Relaxed structures: CdZnS2

In CdZnS2, one S atom in 16 (next to 2 Cd and 2 Zn) was replaced by Se or Te. All runs used one cell of 32 atoms, in which the atoms and the lattice relaxed.

CdZnS2 (I-4m2), relaxed in HSE06:
{"group": "I-4m2", "cell": {"a": 8.005, "c": 11.316}, "sites": [["Cd", "8i", 0, 0.247, 0.3765], ["S", "2c", 0, 0.5, 0.25], ["S", "2d", 0, 0.5, 0.75], ["S", "4e", 0, 0, 0.2382], ["S", "8g", 0.2382, 0.2382, 0], ["Zn", "8i", 0, 0.25, 0.875]]}

CdZnS2 (I-4m2), relaxed in PBEsol:
{"group": "I-4m2", "cell": {"a": 7.912, "c": 11.181}, "sites": [["Cd", "8i", 0, 0.2462, 0.3769], ["S", "2c", 0, 0.5, 0.25], ["S", "2d", 0, 0.5, 0.75], ["S", "4e", 0, 0, 0.2373], ["S", "8g", 0.2374, 0.2374, 0], ["Zn", "8i", 0, 0.2506, 0.8747]]}

CdZnS2 (I-4m2), relaxed in r2SCAN+D4+SOC:
{"group": "I-4m2", "cell": {"a": 7.941, "c": 11.225}, "sites": [["Cd", "8i", 0, 0.2461, 0.3769], ["S", "2c", 0, 0.5, 0.25], ["S", "2d", 0, 0.5, 0.75], ["S", "4e", 0, 0, 0.237], ["S", "8g", 0.237, 0.237, 0], ["Zn", "8i", 0, 0.2504, 0.8748]]}

Se substituting for S (next to 2 Cd and 2 Zn) in CdZnS2 (I-4m2), 1 in 16, relaxed in HSE06:
32
Lattice="-5.6735 0 -5.6735 -5.6822 0 5.6822 0 11.3461 0" pbc="T T T"
Zn -4.257 1.422 -4.257
Cd -4.234 7.015 -4.234
S -5.674 0.019 -2.955
S -2.837 2.837 -2.837
S -2.837 8.515 -2.837
S -5.681 5.656 -2.685
Cd -7.077 1.416 -1.394
Zn -1.417 1.422 -1.417
Zn -4.263 4.24 -1.41
Cd -1.44 7.015 -1.44
Zn -7.09 7.091 -1.408
Cd -4.273 9.945 -1.401
S -8.638 0.019 0.008
S -2.718 0.019 0.001
S 0 2.708 0
S -5.678 2.969 0.004
S -8.367 5.656 0.001
S -2.989 5.656 0.007
S -5.678 8.381 0.004
Se 0 8.637 0
Cd -4.279 1.416 1.403
Zn -7.093 4.24 1.419
Cd -1.405 4.27 1.405
Zn -4.266 7.091 1.417
Cd -7.083 9.945 1.41
Zn -1.466 9.975 1.466
S -5.675 5.656 2.693
S -2.841 2.84 2.841
S -2.841 8.512 2.841
S -5.682 0.019 2.964
Zn -4.217 9.975 4.217
Cd -4.277 4.27 4.277

Se substituting for S (next to 2 Cd and 2 Zn) in CdZnS2 (I-4m2), 1 in 16, relaxed in PBEsol:
32
Lattice="-5.6076 0 -5.6076 -5.6177 0 5.6177 0 11.2107 0" pbc="T T T"
Zn -4.204 1.409 -4.204
Cd -4.187 6.924 -4.187
S -5.608 0.019 -2.93
S -2.804 2.804 -2.804
S -2.804 8.415 -2.804
S -5.616 5.588 -2.643
Cd -6.991 1.395 -1.373
Zn -1.404 1.409 -1.404
Zn -4.211 4.186 -1.397
Cd -1.421 6.924 -1.421
Zn -7.012 7.01 -1.395
Cd -4.228 9.83 -1.38
S -8.548 0.019 0.01
S -2.678 0.019 0
S 0 2.667 0
S -5.613 2.943 0.005
S -8.261 5.588 0.001
S -2.965 5.588 0.009
S -5.613 8.273 0.005
Se 0 8.543 0
Cd -4.234 1.395 1.383
Zn -7.015 4.186 1.407
Cd -1.384 4.223 1.384
Zn -4.213 7.01 1.405
Cd -6.998 9.83 1.39
Zn -1.454 9.855 1.454
S -5.609 5.588 2.653
S -2.809 2.806 2.809
S -2.809 8.41 2.809
S -5.618 0.019 2.94
Cd -4.233 4.223 4.233
Zn -4.164 9.855 4.164

Se substituting for S (next to 2 Cd and 2 Zn) in CdZnS2 (I-4m2), 1 in 16, relaxed in r2SCAN:
32
Lattice="-5.651 0 -5.651 -5.6614 0 5.6614 0 11.2986 0" pbc="T T T"
Zn -4.239 1.418 -4.239
Cd -4.219 6.979 -4.219
S -5.652 0.019 -2.956
S -2.826 2.827 -2.826
S -2.826 8.481 -2.826
S -5.66 5.632 -2.661
Cd -7.047 1.406 -1.385
Zn -1.412 1.418 -1.412
Zn -4.247 4.221 -1.404
Cd -1.432 6.979 -1.432
Zn -7.064 7.063 -1.402
Cd -4.259 9.907 -1.392
S -8.617 0.019 0.01
S -2.695 0.019 0.001
S 0 2.686 0
S -5.656 2.967 0.005
S -8.322 5.632 0.002
S -2.99 5.632 0.009
S -5.656 8.336 0.005
Se 0 8.608 0
Cd -4.266 1.406 1.396
Zn -7.066 4.221 1.415
Cd -1.396 4.256 1.396
Zn -4.249 7.063 1.413
Cd -7.053 9.907 1.402
Zn -1.461 9.933 1.461
S -5.653 5.632 2.671
S -2.831 2.829 2.831
S -2.831 8.478 2.831
S -5.661 0.019 2.966
Zn -4.2 9.933 4.2
Cd -4.265 4.256 4.265

Se substituting for S (next to 2 Cd and 2 Zn) in CdZnS2 (I-4m2), 1 in 16, relaxed in r2SCAN+D4+SOC:
32
Lattice="-5.6279 0 -5.6279 -5.6389 0 5.6389 0 11.2523 0" pbc="T T T"
Zn -4.22 1.414 -4.22
Cd -4.202 6.948 -4.202
S -5.628 0.019 -2.945
S -2.814 2.815 -2.814
S -2.814 8.446 -2.814
S -5.637 5.609 -2.648
Cd -7.017 1.399 -1.378
Zn -1.407 1.414 -1.407
Zn -4.228 4.202 -1.4
Cd -1.426 6.948 -1.426
Zn -7.037 7.036 -1.398
Cd -4.243 9.868 -1.384
S -8.584 0.019 0.011
S -2.683 0.019 0
S 0 2.674 0
S -5.633 2.956 0.005
S -8.287 5.609 0.002
S -2.98 5.609 0.009
S -5.633 8.301 0.005
Se 0 8.574 0
Cd -4.25 1.399 1.389
Zn -7.039 4.202 1.411
Cd -1.389 4.24 1.389
Zn -4.23 7.036 1.409
Cd -7.023 9.868 1.395
Zn -1.457 9.891 1.457
S -5.63 5.609 2.659
S -2.819 2.817 2.819
S -2.819 8.442 2.819
S -5.638 0.019 2.956
Cd -4.25 4.24 4.25
Zn -4.182 9.891 4.182

Te substituting for S (next to 2 Cd and 2 Zn) in CdZnS2 (I-4m2), 1 in 16, relaxed in HSE06:
32
Lattice="-5.6981 0 -5.6981 -5.7177 0 5.7177 0 11.3894 0" pbc="T T T"
Zn -4.277 1.437 -4.277
Cd -4.189 6.945 -4.189
S -5.699 0.049 -2.946
S -2.849 2.851 -2.849
S -2.849 8.554 -2.849
S -5.716 5.65 -2.667
Cd -1.509 6.945 -1.509
Cd -7.111 1.445 -1.393
Zn -1.421 1.437 -1.421
Zn -4.295 4.232 -1.403
Zn -7.118 7.121 -1.4
Cd -4.291 9.985 -1.407
S -8.664 0.049 0.019
S -2.752 0.049 0.001
S 0 2.728 0
S -5.708 2.974 0.01
S -8.385 5.65 0.002
S -3.031 5.65 0.018
S -5.708 8.425 0.01
Te 0 8.648 0
Cd -4.305 1.445 1.413
Zn -7.121 4.232 1.423
Cd -1.415 4.285 1.415
Zn -4.298 7.121 1.42
Cd -7.125 9.985 1.427
Zn -1.533 10.084 1.533
S -5.7 5.65 2.687
S -2.859 2.858 2.859
S -2.859 8.555 2.859
S -5.717 0.049 2.966
Zn -4.185 10.084 4.185
Cd -4.303 4.285 4.303

Te substituting for S (next to 2 Cd and 2 Zn) in CdZnS2 (I-4m2), 1 in 16, relaxed in PBEsol:
32
Lattice="-5.6311 0 -5.6311 -5.653 0 5.653 0 11.2522 0" pbc="T T T"
Zn -4.224 1.423 -4.224
Cd -4.138 6.85 -4.138
S -5.631 0.049 -2.92
S -2.816 2.817 -2.816
S -2.816 8.455 -2.816
S -5.651 5.581 -2.624
Cd -1.493 6.85 -1.493
Cd -7.026 1.423 -1.373
Zn -1.407 1.423 -1.407
Zn -4.242 4.175 -1.389
Zn -7.04 7.041 -1.387
Cd -4.245 9.869 -1.386
S -8.574 0.049 0.022
S -2.711 0.049 0
S 0 2.688 0
S -5.642 2.945 0.011
S -8.277 5.581 0.002
S -3.007 5.581 0.02
S -5.642 8.316 0.011
Te 0 8.546 0
Cd -4.258 1.423 1.395
Zn -7.042 4.175 1.411
Cd -1.394 4.24 1.394
Zn -4.244 7.041 1.409
Cd -7.039 9.869 1.408
Zn -1.519 9.962 1.519
S -5.633 5.581 2.646
S -2.827 2.826 2.827
S -2.827 8.451 2.827
S -5.653 0.049 2.942
Zn -4.134 9.962 4.134
Cd -4.259 4.24 4.259

Te substituting for S (next to 2 Cd and 2 Zn) in CdZnS2 (I-4m2), 1 in 16, relaxed in r2SCAN:
32
Lattice="-5.6765 0 -5.6765 -5.6992 0 5.6992 0 11.3383 0" pbc="T T T"
Zn -4.261 1.433 -4.261
Cd -4.169 6.901 -4.169
S -5.678 0.051 -2.948
S -2.838 2.841 -2.838
S -2.838 8.519 -2.838
S -5.696 5.624 -2.641
Cd -1.507 6.901 -1.507
Cd -7.085 1.434 -1.386
Zn -1.416 1.433 -1.416
Zn -4.281 4.209 -1.395
Zn -7.093 7.093 -1.394
Cd -4.278 9.946 -1.398
S -8.647 0.051 0.021
S -2.729 0.051 0.001
S 0 2.708 0
S -5.688 2.966 0.011
S -8.34 5.624 0.003
S -3.036 5.624 0.02
S -5.688 8.379 0.011
Te 0 8.605 0
Cd -4.291 1.434 1.408
Zn -7.094 4.209 1.418
Cd -1.407 4.273 1.407
Zn -4.282 7.093 1.417
Cd -7.097 9.946 1.421
Zn -1.526 10.036 1.526
S -5.679 5.624 2.664
S -2.85 2.849 2.85
S -2.85 8.519 2.85
S -5.698 0.051 2.97
Zn -4.173 10.036 4.173
Cd -4.292 4.273 4.292

Te substituting for S (next to 2 Cd and 2 Zn) in CdZnS2 (I-4m2), 1 in 16, relaxed in r2SCAN+D4+SOC:
32
Lattice="-5.6528 0 -5.6528 -5.6769 0 5.6769 0 11.2903 0" pbc="T T T"
Zn -4.241 1.429 -4.242
Cd -4.151 6.867 -4.151
S -5.654 0.051 -2.936
S -2.826 2.829 -2.826
S -2.826 8.484 -2.826
S -5.674 5.6 -2.627
Cd -1.501 6.867 -1.501
Cd -7.055 1.426 -1.379
Zn -1.411 1.429 -1.411
Zn -4.263 4.189 -1.39
Zn -7.067 7.066 -1.39
Cd -4.262 9.905 -1.391
S -8.613 0.051 0.023
S -2.716 0.051 0.001
S 0 2.697 0
S -5.665 2.953 0.012
S -8.304 5.6 0.003
S -3.026 5.6 0.021
S -5.665 8.344 0.012
Te 0 8.568 0
Cd -4.274 1.426 1.403
Zn -7.067 4.189 1.414
Cd -1.4 4.257 1.4
Zn -4.263 7.066 1.414
Cd -7.068 9.905 1.415
Zn -1.521 9.994 1.521
S -5.656 5.6 2.651
S -2.838 2.838 2.838
S -2.838 8.482 2.838
S -5.676 0.051 2.961
Zn -4.155 9.994 4.155
Cd -4.277 4.257 4.277
